Cubic Pt2ReGa from first principles

This crystal was built from Co2MnGa (Fm-3m) by replacing Co by Pt, then replacing Mn by Re.

We optimised the atoms and lattice with plane-wave PBEsol in VASP, keeping the symmetry. For comparison we relaxed it with the machine-learned potential SevenNet-0.

Computing times, on virtual CPUs of a shared server
Method | k-points | One run
PBEsol (VASP) | 11×11×11 | not given
MS2 (GPAW) | 11×11×11 | 2.5 min on 2 CPUs
SevenNet-0 | n/a | under 1 s on 1 CPU
One run is the wall time to compute the 4-atom cell from scratch, at fixed geometry with those k-points, plus any analysis of its bands, orbitals and charges, which differs between methods.

A machine-learned potential finds that this structure, once disturbed, distorts and gains at least 249 meV per atom. The density of states is a broadened average over interpolated bands, and can be 20% or more from the value at the Fermi level itself. PBEsol: This metal's shear constants change too much with the k-mesh or smearing to give. The Fermi velocity is from interpolated bands, which at times puts it 10 to 20% too low.

The crystal is cubic (Fm-3m). Its primitive cell in extended XYZ format, in Å:
4
Lattice="0 3.1091 3.1091 3.1091 0 3.1091 3.1091 3.1091 0" pbc="T T T"
Re 3.109 3.109 3.109
Pt 1.555 1.555 1.555
Pt 4.664 4.664 4.664
Ga 0 0 0

Property | PBEsol | SevenNet-0
Formation energy (eV/atom) | 0.191 | 0.001
Volume per atom (Å³) | 15.03 | 15.74
Density of states at E_F (states/eV per atom) | 1.15 | n/a
Highest phonon at Γ (cm⁻¹) | n/a | 81
Mean Fermi velocity (10⁵ m/s) | 2.9 | n/a

It has no band gap in PBEsol, and the states at the Fermi level are mainly Re d and Pt d.

At 0 K, PBEsol finds it unstable against strain. In PBEsol it is unstable against its elements.